Relaxed structures from a DFT study of interstitial W in HfZrO4 (Cmmm)

They can include metastable forms and reference structures, such as a clean host or a free molecule. Learned potentials proposed many of the starting structures, and made any amorphous part.

A periodic cell (Hf24O96WZr24, charge -1, atomic moments summing to 0.7 μB), relaxed in r2SCAN:
145
Lattice="-13.71 0 0 -6.855 -6.8707 9.7154 -6.855 6.8707 9.7154" pbc="T T T"
O -11.65 -0.002 0.025
Zr -10.272 -0.024 1.617
Zr -3.425 -0.015 1.577
O -8.931 -0.072 3.23
O -15.798 -0.018 3.233
Hf -13.721 0.033 3.238
O -11.629 -0.025 3.233
Hf -6.849 -0.007 3.242
O -4.775 -0.024 3.231
O -10.165 2.001 4.743
Zr -13.707 -3.33 4.844
Zr -10.286 -0.105 4.843
Zr -3.429 -0.004 4.847
O -13.726 1.342 4.821
O -6.839 1.325 4.845
O -3.436 2.102 4.838
O -10.283 -2.165 4.882
O -17.133 -2.119 4.874
O -13.711 -1.271 4.882
O -6.86 -1.317 4.874
Hf -10.277 -3.563 6.477
Hf -17.145 -3.455 6.477
O -15.056 -3.477 6.477
O -12.376 -3.456 6.477
O -8.2 -3.457 6.477
O -5.509 -3.442 6.477
O -15.793 0.022 6.477
O -11.617 0.021 6.477
O -8.937 0.041 6.477
Hf -6.848 0.019 6.477
O -4.774 0.006 6.477
Hf -13.716 0.128 6.477
O -12.196 3.007 6.478
Hf -10.097 3.055 6.476
O -15.076 3.349 6.477
Hf -17.098 3.407 6.477
O -8.112 3.381 6.477
O -5.473 3.418 6.477
Zr -13.632 3.502 8.013
O -10.403 4.619 7.96
O -6.847 -5.538 8.115
O -17.154 -4.76 8.11
O -10.268 -4.777 8.133
Zr -6.855 -3.432 8.107
Zr -13.707 -3.33 8.111
O -10.283 -2.165 8.072
O -17.133 -2.119 8.08
O -13.71 -1.271 8.072
O -6.86 -1.316 8.08
Zr -10.286 -0.106 8.11
Zr -17.138 -0.003 8.107
O -13.726 1.342 8.134
O -6.839 1.324 8.109
O -17.146 2.102 8.115
Zr -6.773 3.448 8.11
O -17.156 4.755 8.081
O -6.837 5.551 8.082
O -13.828 -5.437 8.211
O -10.166 2 8.209
Hf -13.721 -6.854 9.73
Hf -10.272 -3.469 9.716
O -19.218 -3.412 9.723
Hf -17.144 -3.428 9.712
O -15.062 -3.363 9.723
O -12.364 -3.411 9.72
O -8.195 -3.418 9.721
O -8.931 -0.072 9.724
Hf -20.559 -0.007 9.712
O -18.485 -0.024 9.723
O -15.798 -0.018 9.721
Hf -13.721 0.033 9.716
O -11.629 -0.025 9.72
O -19.197 3.437 9.74
Hf -17.092 3.44 9.715
Hf -10.272 3.416 9.73
O -15.044 3.523 9.697
O -12.327 3.457 9.736
O -8.185 3.49 9.69
O -15.808 6.813 9.69
O -11.666 6.85 9.736
O -8.949 6.785 9.697
Hf -6.901 6.867 9.715
O -20.596 -5.535 11.329
O -13.738 -5.537 11.337
O -17.11 -4.769 11.332
O -10.252 -4.772 11.34
Zr -13.721 -3.411 11.337
O -17.131 -2.125 11.337
O -10.284 -2.125 11.331
O -20.573 -1.31 11.338
O -13.708 -1.311 11.331
Zr -10.273 -0.026 11.337
O -20.594 1.334 11.332
O -13.741 1.336 11.341
O -17.108 2.099 11.329
O -10.254 2.101 11.338
Zr -13.713 3.449 11.292
Zr -20.575 3.461 11.332
O -17.14 4.746 11.338
O -10.276 4.745 11.332
O -20.564 5.56 11.338
O -13.717 5.56 11.332
Zr -20.568 -3.421 11.378
Zr -17.135 -0.014 11.378
Hf -17.127 -3.452 12.939
O -19.182 -3.414 12.934
O -12.342 -3.434 12.929
Hf -20.576 0.018 12.939
O -18.521 -0.022 12.934
O -11.651 -0.001 12.929
O -21.918 3.508 12.945
O -19.22 3.46 12.95
O -15.05 3.453 12.948
O -12.363 3.459 12.947
O -15.04 -3.378 12.979
Hf -10.237 -3.432 12.955
O -21.899 -3.35 12.973
O -22.663 -0.055 12.98
O -15.804 -0.087 12.973
Hf -13.756 -0.005 12.955
Hf -17.127 3.402 12.953
Hf -10.289 3.442 12.958
O -20.682 1.435 14.46
O -17.122 2.093 14.536
Zr -13.628 -3.423 14.559
O -10.301 -2.115 14.587
O -13.692 -1.32 14.588
Zr -10.366 -0.012 14.56
O -13.702 1.333 14.554
O -10.299 2.111 14.56
Zr -13.71 3.438 14.563
Zr -20.487 -3.368 14.657
O -17.258 -2.252 14.71
O -20.446 -1.184 14.71
Zr -17.216 -0.067 14.657
W -18.852 -1.718 16.193
Hf -13.75 0.027 16.193
O -11.665 0.017 16.192
O -22.736 0.054 16.192
O -15.772 0.086 16.193
Hf -20.752 0.381 16.193
O -18.652 0.429 16.192
O -20.445 -1.184 17.674
Zr -17.216 -0.067 17.728
Zr -24.075 -0.013 17.825

A periodic cell (Hf24O96WZr24, charge +1, atomic moments summing to 0.9 μB), relaxed in r2SCAN:
145
Lattice="-13.71 0 0 -6.855 -6.8707 9.7154 -6.855 6.8707 9.7154" pbc="T T T"
O -11.645 0.007 0.016
Hf -6.863 0.005 0.024
O -4.789 -0.003 0.004
Zr -10.27 -0.01 1.617
Zr -3.427 -0.006 1.618
O -8.932 -0.059 3.229
O -15.796 -0.023 3.233
Hf -13.717 0.007 3.222
O -11.629 -0.022 3.226
Hf -6.854 -0.01 3.247
O -4.774 -0.006 3.237
Zr -13.705 -3.348 4.842
Zr -10.288 -0.088 4.841
O -13.752 1.327 4.819
O -6.849 1.327 4.841
O -10.199 2.028 4.753
Zr -6.856 -3.433 4.857
O -10.295 -2.152 4.878
O -17.133 -2.118 4.872
O -13.699 -1.284 4.878
O -6.86 -1.319 4.872
Zr -3.427 -0.004 4.858
O -17.114 2.112 4.854
Zr -13.674 3.428 4.864
Hf -17.137 -3.456 6.477
O -15.047 -3.483 6.477
O -12.372 -3.476 6.477
Hf -10.278 -3.518 6.477
O -5.51 -3.451 6.477
O -8.204 -3.445 6.477
O -15.789 0.009 6.477
O -11.621 0.04 6.476
O -8.946 0.046 6.477
Hf -6.856 0.019 6.477
O -4.773 0.015 6.477
Hf -13.715 0.082 6.477
O -12.291 3.028 6.477
Hf -10.134 3.071 6.477
Hf -17.101 3.426 6.477
O -8.146 3.388 6.477
O -5.475 3.431 6.477
O -15.024 3.469 6.477
O -10.453 4.671 7.948
O -6.879 -5.548 8.099
O -17.144 -4.763 8.114
O -10.241 -4.763 8.135
Zr -6.856 -3.432 8.096
Zr -13.705 -3.348 8.112
O -10.294 -2.152 8.075
O -17.133 -2.117 8.082
O -13.698 -1.284 8.075
O -6.86 -1.319 8.082
Zr -10.288 -0.088 8.111
Zr -17.137 -0.004 8.097
O -13.752 1.327 8.135
O -6.849 1.327 8.113
O -17.114 2.112 8.1
Zr -13.674 3.427 8.09
Zr -6.791 3.442 8.109
O -17.151 4.759 8.087
O -6.842 5.547 8.087
O -13.794 -5.464 8.202
O -10.2 2.028 8.201
O -19.219 -3.43 9.716
Hf -17.139 -3.426 9.706
O -15.06 -3.377 9.725
O -12.364 -3.414 9.728
Hf -10.276 -3.443 9.732
O -8.197 -3.413 9.722
O -8.932 -0.06 9.725
O -18.484 -0.006 9.717
O -15.795 -0.023 9.721
Hf -13.717 0.007 9.732
O -11.629 -0.022 9.727
Hf -6.853 -0.01 9.707
O -19.203 3.428 9.732
Hf -17.112 3.438 9.711
O -12.35 3.438 9.719
Hf -10.276 3.429 9.74
O -15.039 3.488 9.7
O -8.2 3.493 9.687
O -15.793 6.811 9.688
O -8.954 6.819 9.701
Hf -6.881 6.868 9.711
O -13.732 -5.551 11.327
O -20.588 -5.543 11.329
O -17.116 -4.756 11.342
O -10.259 -4.763 11.341
Zr -20.566 -3.43 11.335
Zr -13.723 -3.426 11.337
O -17.149 -2.115 11.339
O -10.281 -2.115 11.344
O -20.555 -1.321 11.34
O -13.712 -1.321 11.343
Zr -17.136 -0.005 11.335
Zr -10.269 -0.011 11.336
O -20.588 1.321 11.342
O -13.734 1.327 11.341
O -17.114 2.108 11.328
O -10.26 2.114 11.327
Zr -20.579 3.446 11.332
Zr -13.712 3.44 11.334
O -17.136 4.755 11.326
O -10.293 4.755 11.33
O -13.7 5.55 11.33
O -20.567 5.55 11.326
Hf -17.131 -3.441 12.93
O -12.348 -3.443 12.938
Hf -20.572 0.006 12.93
O -18.499 -0.002 12.95
O -11.645 0.007 12.937
Hf -17.131 3.428 12.937
O -21.915 3.494 12.944
O -19.219 3.457 12.942
O -15.052 3.457 12.948
O -21.894 -3.384 12.968
O -19.204 -3.433 12.951
O -15.055 -3.377 12.982
Hf -10.257 -3.434 12.958
O -22.648 -0.058 12.982
O -15.81 -0.053 12.969
Hf -13.736 -0.003 12.958
O -12.364 3.441 12.953
Hf -10.284 3.444 12.963
O -20.648 1.407 14.468
O -17.096 2.108 14.534
Zr -13.647 -3.429 14.56
O -10.296 -2.112 14.582
O -13.697 -1.324 14.582
Zr -17.175 0.007 14.58
Zr -10.347 -0.007 14.56
O -13.734 1.322 14.57
O -10.289 2.108 14.556
O -17.308 -2.2 14.722
O -20.396 -1.236 14.721
W -18.852 -1.718 16.192
O -22.703 0.047 16.192
O -15.824 -0.034 16.193
Hf -13.748 0.009 16.192
O -11.664 0.004 16.192
Hf -20.715 0.365 16.192
O -18.558 0.408 16.193
O -20.396 -1.236 17.663
Zr -24.057 -0.007 17.824
Zr -17.174 0.007 17.805

A periodic cell (Hf24O96WZr24, charge +3, atomic moments summing to 0.9 μB), relaxed in r2SCAN:
145
Lattice="-13.71 0 0 -6.855 -6.8707 9.7154 -6.855 6.8707 9.7154" pbc="T T T"
Hf -13.673 0.002 0.017
O -2.051 0.034 0.097
Zr -10.329 -0.008 1.652
Zr -3.456 -0.046 1.663
O -15.816 0.005 3.213
Hf -13.716 0.033 3.238
O -8.946 -0.002 3.232
O -4.785 -0.045 3.244
O -11.643 -0.015 3.262
Hf -6.869 -0.005 3.267
O -10.313 2.085 4.833
Zr -13.713 -3.389 4.864
Zr -6.842 -3.427 4.881
O -17.123 -2.117 4.868
O -10.257 -2.14 4.852
O -13.735 -1.296 4.853
O -6.87 -1.318 4.868
Zr -17.15 -0.009 4.881
Zr -10.279 -0.047 4.864
O -6.83 1.328 4.852
O -13.655 1.365 4.88
O -3.463 2.1 4.852
Hf -10.158 3.31 6.423
O -15.086 3.402 6.38
O -8.159 3.375 6.446
O -15.054 -3.459 6.475
Hf -17.14 -3.449 6.486
O -12.366 -3.411 6.479
Hf -10.289 -3.437 6.465
O -8.206 -3.447 6.466
O -5.512 -3.435 6.49
O -15.787 0.012 6.467
Hf -13.704 0.002 6.465
O -11.627 -0.023 6.479
O -8.938 0.024 6.475
Hf -6.853 0.013 6.486
O -4.77 -0.001 6.49
Hf -17.175 3.433 6.46
O -5.507 3.462 6.493
O -12.312 3.688 6.659
O -6.913 -5.558 8.096
O -13.688 -5.525 8.096
O -17.147 -4.769 8.096
O -10.277 -4.769 8.096
Zr -13.713 -3.396 8.096
Zr -6.874 -3.427 8.096
O -17.118 -2.119 8.096
O -10.273 -2.131 8.096
O -13.72 -1.304 8.096
O -6.875 -1.316 8.096
Zr -17.119 -0.008 8.096
Zr -10.28 -0.039 8.096
O -13.715 1.334 8.097
O -6.845 1.334 8.096
O -17.08 2.123 8.096
O -10.305 2.089 8.096
Zr -14.032 3.346 8.097
Zr -6.844 3.44 8.097
O -9.988 4.705 8.097
O -17.068 4.752 8.096
W -11.996 5.153 8.096
O -14.004 5.601 8.095
O -6.924 5.554 8.096
O -12.313 3.686 9.536
O -11.68 6.618 9.534
O -15.834 -6.811 9.746
O -15.054 -3.459 9.717
O -19.222 -3.435 9.703
Hf -17.14 -3.449 9.707
O -12.366 -3.412 9.714
Hf -10.289 -3.437 9.727
O -8.206 -3.447 9.726
O -18.48 0 9.702
O -15.786 0.012 9.726
Hf -13.703 0.001 9.727
O -11.627 -0.024 9.713
O -8.938 0.024 9.717
Hf -6.853 0.014 9.707
Hf -17.175 3.434 9.732
O -8.159 3.374 9.746
O -19.217 3.462 9.7
O -18.486 6.844 9.7
Hf -13.834 -6.746 9.769
Hf -10.159 3.31 9.769
O -15.086 3.402 9.813
O -20.529 -5.536 11.34
O -17.163 -4.763 11.341
O -10.338 -4.801 11.312
Zr -20.552 -3.427 11.311
Zr -13.714 -3.388 11.328
O -17.123 -2.117 11.324
O -10.258 -2.14 11.339
O -20.58 -1.318 11.324
O -13.735 -1.296 11.34
Zr -17.15 -0.008 11.311
Zr -10.279 -0.047 11.329
O -20.539 1.328 11.341
O -13.653 1.365 11.312
O -17.172 2.101 11.34
O -10.271 4.726 11.305
O -13.722 5.581 11.305
O -13.68 -5.52 11.359
O -10.312 2.084 11.36
Zr -20.519 3.443 11.367
Zr -13.681 3.48 11.378
O -17.153 4.748 11.351
O -20.551 5.559 11.351
O -19.207 -3.39 12.948
Hf -17.123 -3.43 12.925
O -12.35 -3.42 12.931
Hf -20.58 -0.005 12.926
O -18.495 -0.045 12.947
O -11.642 -0.015 12.931
O -21.901 3.438 12.948
O -15.032 3.43 12.928
Hf -10.277 -3.469 12.954
O -21.887 -3.441 12.979
O -15.046 -3.433 12.96
O -22.656 -0.002 12.96
O -15.816 0.006 12.979
Hf -13.716 0.033 12.955
O -19.205 3.45 12.977
Hf -17.131 3.402 12.953
Hf -10.268 3.44 12.982
O -12.352 3.481 12.961
Zr -20.537 -3.39 14.53
Zr -13.663 -3.428 14.541
Zr -17.167 -0.045 14.53
Zr -10.329 -0.008 14.541
O -20.535 1.351 14.549
O -17.125 -2.145 14.603
O -10.296 -2.123 14.557
O -20.577 -1.291 14.603
O -13.695 -1.312 14.557
O -13.675 1.335 14.568
O -17.194 2.07 14.596
O -10.308 2.108 14.567
O -15.761 0.033 16.095
Hf -20.688 0.125 16.139
Hf -13.673 0.002 16.176
O -11.631 -0.026 16.208
O -22.688 0.061 16.162
O -18.534 -0.251 16.373
Zr -24.003 -0.004 17.812
Zr -16.815 0.09 17.811

A periodic cell (Hf24O96WZr24, charge +5, atomic moments summing to 0.9 μB), relaxed in r2SCAN:
145
Lattice="-13.71 0 0 -6.855 -6.8707 9.7154 -6.855 6.8707 9.7154" pbc="T T T"
Hf -13.662 -0.014 0.019
O -2.059 -0.001 0.096
Zr -3.435 -0.06 1.696
Zr -10.325 -0.01 1.658
O -15.812 0.003 3.221
O -8.939 -0.004 3.23
Hf -13.703 0.054 3.233
O -11.638 -0.011 3.258
Hf -6.863 -0.012 3.288
O -4.778 -0.048 3.25
O -10.265 -2.142 4.836
O -13.727 -1.294 4.836
O -10.329 2.074 4.813
Zr -13.723 -3.376 4.86
Zr -6.841 -3.43 4.901
O -17.129 -2.117 4.878
O -6.864 -1.319 4.878
Zr -10.27 -0.059 4.86
Zr -17.152 -0.006 4.901
O -6.83 1.332 4.857
O -13.65 1.377 4.894
O -3.454 2.101 4.863
Hf -10.305 -3.401 6.444
Hf -13.688 -0.035 6.444
Hf -10.139 3.255 6.384
O -15.078 3.436 6.381
Hf -17.144 -3.452 6.492
O -15.055 -3.478 6.471
O -12.374 -3.408 6.477
O -8.221 -3.442 6.464
O -5.519 -3.449 6.505
O -15.771 0.008 6.465
O -11.619 -0.027 6.477
O -8.938 0.042 6.471
Hf -6.848 0.016 6.492
O -4.763 0.014 6.505
Hf -17.185 3.449 6.457
O -8.172 3.401 6.458
O -5.507 3.457 6.491
O -12.311 3.743 6.717
O -7.005 -5.572 8.096
O -13.688 -5.539 8.096
O -17.143 -4.776 8.096
O -10.298 -4.739 8.096
Zr -13.722 -3.398 8.096
Zr -6.896 -3.425 8.096
O -17.105 -2.119 8.096
O -10.271 -2.122 8.096
O -13.722 -1.313 8.096
O -6.887 -1.316 8.096
Zr -17.096 -0.011 8.096
Zr -10.271 -0.037 8.096
O -13.694 1.304 8.096
O -6.85 1.341 8.096
O -16.987 2.137 8.096
O -10.304 2.104 8.096
Zr -14.115 3.216 8.096
Zr -6.832 3.437 8.096
O -10.116 4.735 8.096
O -17.077 4.756 8.096
W -11.996 5.153 8.096
O -13.877 5.571 8.096
O -6.915 5.55 8.096
O -12.31 3.743 9.474
O -11.681 6.563 9.474
O -15.82 -6.836 9.734
Hf -17.144 -3.451 9.7
O -15.055 -3.478 9.722
O -19.229 -3.449 9.687
O -12.374 -3.408 9.715
Hf -10.305 -3.401 9.748
O -8.221 -3.443 9.727
O -18.474 0.014 9.687
O -15.771 0.008 9.727
Hf -13.688 -0.035 9.748
O -11.619 -0.028 9.715
O -8.938 0.043 9.721
Hf -6.849 0.016 9.7
Hf -17.185 3.449 9.735
O -8.172 3.4 9.734
O -19.217 3.457 9.701
O -18.485 6.849 9.701
Hf -13.852 -6.69 9.808
Hf -10.14 3.255 9.808
O -15.078 3.437 9.811
O -20.539 -5.537 11.329
O -17.163 -4.767 11.335
O -10.343 -4.812 11.297
Zr -20.551 -3.43 11.29
Zr -13.723 -3.376 11.332
O -17.128 -2.117 11.314
O -20.574 -1.319 11.314
Zr -10.27 -0.059 11.332
Zr -17.152 -0.006 11.291
O -20.54 1.332 11.336
O -13.649 1.376 11.297
O -17.163 2.101 11.329
O -10.287 4.709 11.296
O -13.705 5.597 11.296
O -13.663 -5.509 11.38
O -10.265 -2.142 11.356
O -13.728 -1.294 11.357
O -10.329 2.074 11.379
Zr -20.522 3.445 11.374
Zr -13.702 3.495 11.412
O -17.151 4.744 11.357
O -20.552 5.562 11.357
O -19.215 -3.386 12.941
Hf -17.13 -3.424 12.904
O -12.355 -3.424 12.934
Hf -20.572 -0.012 12.904
O -18.488 -0.048 12.942
O -11.637 -0.011 12.934
O -21.908 3.44 12.945
Hf -17.144 3.381 12.948
O -15.036 3.431 12.936
Hf -10.289 -3.49 12.959
O -21.891 -3.439 12.971
O -15.053 -3.431 12.963
O -22.649 -0.005 12.963
O -15.811 0.004 12.972
Hf -13.703 0.054 12.96
O -19.21 3.446 12.973
Hf -10.275 3.446 13.004
O -12.359 3.484 12.966
Zr -20.557 -3.375 14.496
Zr -13.667 -3.425 14.534
Zr -17.145 -0.06 14.496
Zr -10.325 -0.01 14.534
O -20.518 1.362 14.528
O -17.142 -2.162 14.612
O -10.295 -2.127 14.551
O -20.56 -1.274 14.612
O -13.696 -1.309 14.551
O -13.685 1.334 14.578
O -17.199 2.059 14.61
O -10.307 2.103 14.572
O -15.769 -0.001 16.097
Hf -20.707 0.181 16.099
O -22.675 0.036 16.174
Hf -13.662 -0.013 16.173
O -11.63 -0.021 16.206
O -18.537 -0.308 16.433
Zr -24.015 -0.002 17.811
Zr -16.733 0.219 17.812

A periodic cell (Hf12O48WZr12, charge +2, atomic moments summing to 1.8 μB), relaxed in r2SCAN:
73
Lattice="6.855 -6.8707 0 -6.855 -6.8707 0 0 0 -9.7154" pbc="T T T"
Hf 3.445 -10.28 -9.708
O 4.76 -6.861 -9.704
Hf 6.836 -6.878 -9.707
O -1.335 -3.427 -9.705
O 0.013 -12.41 -8.111
Zr -0.022 -10.302 -8.112
O -3.374 -8.966 -8.112
O 3.441 -8.962 -8.112
O -0.056 -8.192 -8.111
Zr -3.415 -6.855 -8.108
Zr 3.372 -6.862 -8.109
O 0.016 -5.568 -8.11
O -3.443 -4.747 -8.113
O 3.41 -4.722 -8.112
Zr 0.054 -3.427 -8.113
O -0.015 -1.325 -8.112
Hf -3.401 -10.279 -6.504
O -1.328 -10.304 -6.467
Hf 3.447 -10.282 -6.516
O 1.355 -10.245 -6.51
O 2.049 -6.969 -6.472
O -4.784 -6.914 -6.504
O -2.1 -6.851 -6.467
Hf -0.03 -6.883 -6.502
O 4.761 -6.863 -6.518
Hf 6.839 -6.88 -6.516
O -1.334 -3.429 -6.518
O 1.375 -3.323 -6.474
O 0.071 -5.484 -4.973
O 3.357 -4.81 -4.976
O 0.064 -12.426 -4.903
Zr 0.082 -10.371 -4.902
O 3.466 -8.995 -4.857
Zr 3.46 -6.924 -4.9
Zr -3.498 -6.798 -4.893
O -3.499 -4.732 -4.905
Zr -0.03 -3.368 -4.901
O -0.04 -1.296 -4.856
O -3.249 -9.009 -4.73
O -0.193 -8.16 -4.724
Hf -0.014 -13.709 -3.255
O -1.368 -10.627 -3.261
O 1.356 -10.261 -3.255
W -1.726 -8.569 -3.256
O -4.787 -6.892 -3.253
O 2.118 -6.793 -3.253
O 4.772 -6.801 -3.253
Hf 3.315 -3.753 -3.256
Hf -3.412 -3.455 -3.254
O -1.344 -3.487 -3.254
O 1.309 -3.499 -3.253
O -2.057 -6.504 -3.249
Hf 0.112 -6.536 -3.249
O -3.244 -9.004 -1.781
O -0.191 -8.155 -1.785
O 3.467 -8.994 -1.653
O -0.038 -1.293 -1.651
O 0.063 -12.424 -1.605
Zr 0.078 -10.366 -1.611
Zr 3.457 -6.925 -1.607
Zr -3.504 -6.793 -1.61
O -3.5 -4.731 -1.602
Zr -0.031 -3.365 -1.607
O 0.071 -5.48 -1.531
O 3.36 -4.808 -1.535
Hf -3.402 -10.28 -0.002
O -1.328 -10.305 -0.043
O 1.352 -10.242 -0.003
O 2.05 -6.967 -0.035
O -4.784 -6.912 0
O -2.101 -6.853 -0.039
Hf -0.03 -6.879 -0.001
O 1.376 -3.322 -0.035

A periodic cell (Hf24O96WZr24, charge -4), relaxed in r2SCAN:
145
Lattice="-13.71 0 0 -6.855 -6.8707 9.7154 -6.855 6.8707 9.7154" pbc="T T T"
O -8.929 0.003 0.008
Zr -3.408 0.008 1.61
Zr -10.271 -0.004 1.664
O -15.796 0.011 3.238
Hf -13.7 0.004 3.237
O -8.912 -0.002 3.198
Hf -6.877 -0.035 3.231
O -4.771 -0.025 3.214
O -11.63 0.096 3.239
O -13.767 -1.449 4.728
O -9.414 2.255 4.721
O -10.254 -2.068 4.83
O -3.433 -2.134 4.838
O -6.82 -1.368 4.846
Zr -3.476 -0.011 4.839
Zr -7.017 3.338 4.835
Zr -10.295 0.304 4.927
O -6.793 1.265 4.863
O -17.126 2.086 4.864
Zr -13.607 3.351 4.886
O -13.818 1.179 4.954
W -12.209 1.685 6.448
O -5.484 -3.463 6.476
Hf -17.121 -3.429 6.479
O -15.04 -3.384 6.475
O -12.363 -3.429 6.476
O -8.176 -3.431 6.475
Hf -10.262 -3.277 6.474
Hf -13.873 -0.424 6.475
O -11.726 -0.354 6.47
O -15.877 -0.162 6.477
Hf -6.877 -0.078 6.476
O -8.905 -0.042 6.48
O -4.785 -0.033 6.476
Hf -17.146 3.432 6.475
Hf -10.222 3.354 6.483
O -5.533 3.388 6.47
O -15.066 3.477 6.476
O -8.125 3.66 6.496
O -12.326 3.87 6.464
Zr -10.311 0.296 8.021
O -13.803 1.175 7.989
O -13.716 -5.619 8.059
O -6.843 -5.591 8.082
O -17.096 -4.774 8.077
O -10.259 -4.735 8.068
Zr -13.694 -3.562 8.109
Zr -6.83 -3.491 8.101
O -17.143 -2.135 8.12
O -10.26 -2.068 8.119
O -6.819 -1.367 8.106
Zr -17.188 -0.013 8.113
O -6.8 1.271 8.09
O -17.125 2.085 8.086
Zr -13.585 3.341 8.054
Zr -6.952 3.353 8.111
O -17.142 4.744 8.113
O -10.299 4.793 8.132
O -6.793 5.521 8.115
O -13.768 -1.45 8.222
O -13.714 5.526 8.163
O -9.472 2.239 8.253
O -18.467 -6.854 9.71
O -11.62 -6.852 9.716
O -19.195 -3.489 9.704
Hf -17.109 -3.461 9.746
O -15.029 -3.521 9.721
O -12.327 -3.483 9.67
Hf -10.247 -3.393 9.658
O -8.181 -3.442 9.693
O -18.485 -0.025 9.738
O -15.798 0.008 9.714
Hf -13.704 0.003 9.712
Hf -6.883 -0.032 9.719
O -11.636 0.104 9.709
O -19.189 3.379 9.698
Hf -17.101 3.406 9.724
O -15.045 3.371 9.742
Hf -10.226 3.467 9.688
Hf -20.539 6.824 9.712
Hf -13.705 6.841 9.718
O -8.917 6.86 9.71
O -8.918 -0.012 9.755
O -12.306 3.443 9.814
O -8.117 3.664 9.852
O -20.582 -5.57 11.319
O -10.275 -4.762 11.313
Zr -13.616 -3.446 11.333
O -17.103 -2.11 11.312
O -10.306 -2.116 11.337
O -20.568 -1.338 11.331
O -13.611 -1.322 11.294
Zr -17.123 0.004 11.343
Zr -10.275 0 11.287
O -20.542 1.313 11.315
O -13.728 1.297 11.35
O -10.242 2.11 11.326
Zr -20.472 3.427 11.334
Zr -13.702 3.404 11.307
O -17.145 4.752 11.33
O -13.706 5.527 11.334
O -13.686 -5.562 11.351
O -17.103 -4.764 11.35
Zr -20.568 -3.461 11.356
O -17.124 2.105 11.354
O -10.238 4.767 11.368
O -20.469 5.551 11.37
O -19.177 -3.405 12.847
O -14.989 -3.203 12.797
O -21.916 -3.495 12.915
Hf -10.266 -3.462 12.944
O -22.641 0.006 12.941
Hf -20.561 -0.025 12.947
O -21.88 3.352 12.946
Hf -10.249 3.411 12.932
O -12.354 -3.497 12.981
Hf -17.101 -3.415 12.996
Hf -13.686 -0.055 12.956
O -18.476 0.018 12.954
O -15.773 -0.011 12.955
O -11.615 0.014 12.961
O -19.177 3.389 12.995
O -15.029 3.426 12.969
O -12.336 3.381 12.963
Hf -17.097 3.477 13.01
O -17.143 -2.079 14.54
O -20.581 -1.339 14.502
O -10.285 -2.125 14.554
O -13.67 -1.358 14.554
Zr -23.972 -0.019 14.56
Zr -17.126 0.007 14.58
O -20.572 1.254 14.608
O -13.697 1.277 14.583
O -23.949 2.097 14.595
O -17.11 2.134 14.597
Zr -20.543 3.309 14.558
Zr -13.684 3.378 14.565
Hf -20.55 -0.189 16.192
O -22.632 -0.057 16.193
Hf -13.688 -0.101 16.19
O -18.478 -0.002 16.19
O -15.771 -0.025 16.194
O -11.609 -0.014 16.19
Zr -23.975 -0.02 17.823
Zr -17.13 0.008 17.803

A periodic cell (Hf12O48WZr12, charge -4), relaxed in r2SCAN:
73
Lattice="6.855 -6.8707 0 -6.855 -6.8707 0 0 0 -9.7154" pbc="T T T"
O -1.302 -10.325 -9.704
O 4.725 -6.868 -9.705
Hf 6.802 -6.816 -9.669
Hf 3.475 -3.506 -9.671
O -4.838 -6.838 -9.625
O 1.406 -3.481 -9.629
O -2.156 -7.381 -9.416
O -1.277 -2.938 -9.417
O -0.041 -12.37 -8.065
Zr 0.113 -10.218 -8.132
O 3.378 -9.025 -8.096
O 0.041 -8.165 -8.097
Zr 3.311 -6.973 -8.132
O -0.093 -5.491 -8.102
O -3.336 -4.83 -8.101
O 3.462 -4.82 -8.065
O -3.546 -9.083 -8.02
Zr -3.499 -6.943 -8.019
Zr 0.068 -3.38 -8.023
O 0.117 -1.237 -8.02
Hf -0.043 -13.695 -6.451
O -1.329 -10.304 -6.507
O 1.368 -10.349 -6.475
Hf -0.054 -6.854 -6.527
O 4.752 -6.887 -6.507
O 2.057 -6.844 -6.474
Hf -3.375 -3.466 -6.528
Hf 3.468 -3.494 -6.451
O -4.831 -6.88 -6.402
O -2.115 -6.891 -6.43
O -1.314 -3.429 -6.433
O 1.399 -3.439 -6.404
Zr -0.02 -10.272 -4.872
O -3.396 -9.027 -4.854
O 3.423 -8.986 -4.948
O 0.003 -8.205 -4.949
Zr 3.445 -6.919 -4.871
O 0.061 -5.55 -4.896
O -3.492 -4.77 -4.898
O -0.035 -1.294 -4.855
O -0.023 -12.39 -4.814
Zr -3.507 -6.864 -4.785
O 3.445 -4.8 -4.814
Zr 0.08 -3.451 -4.788
O -2.063 -6.997 -3.379
O -1.366 -3.331 -3.384
O 1.308 -10.187 -3.296
O 2.116 -7.005 -3.295
Hf 0.007 -6.911 -3.251
Hf -3.413 -10.316 -3.211
O -1.33 -10.3 -3.226
Hf 3.418 -10.28 -3.25
O -4.828 -6.985 -3.221
O 4.753 -6.892 -3.225
Hf 6.837 -6.875 -3.211
O 1.395 -3.336 -3.219
W -1.719 -5.159 -1.998
O 0.409 -5.486 -1.797
O -3.845 -4.835 -1.799
O -0.015 -12.39 -1.611
Zr 0.096 -10.275 -1.603
O -3.379 -9.083 -1.574
O 3.389 -8.995 -1.595
O 0.034 -8.197 -1.597
Zr 3.327 -6.918 -1.606
O 3.44 -4.803 -1.61
O -0.051 -1.238 -1.575
Zr -3.429 -6.977 -1.476
Zr -0.006 -3.345 -1.479
Hf -0.284 -6.692 -0.135
Hf -3.143 -3.634 -0.137
O 1.408 -10.357 0
O 2.015 -6.836 -0.001
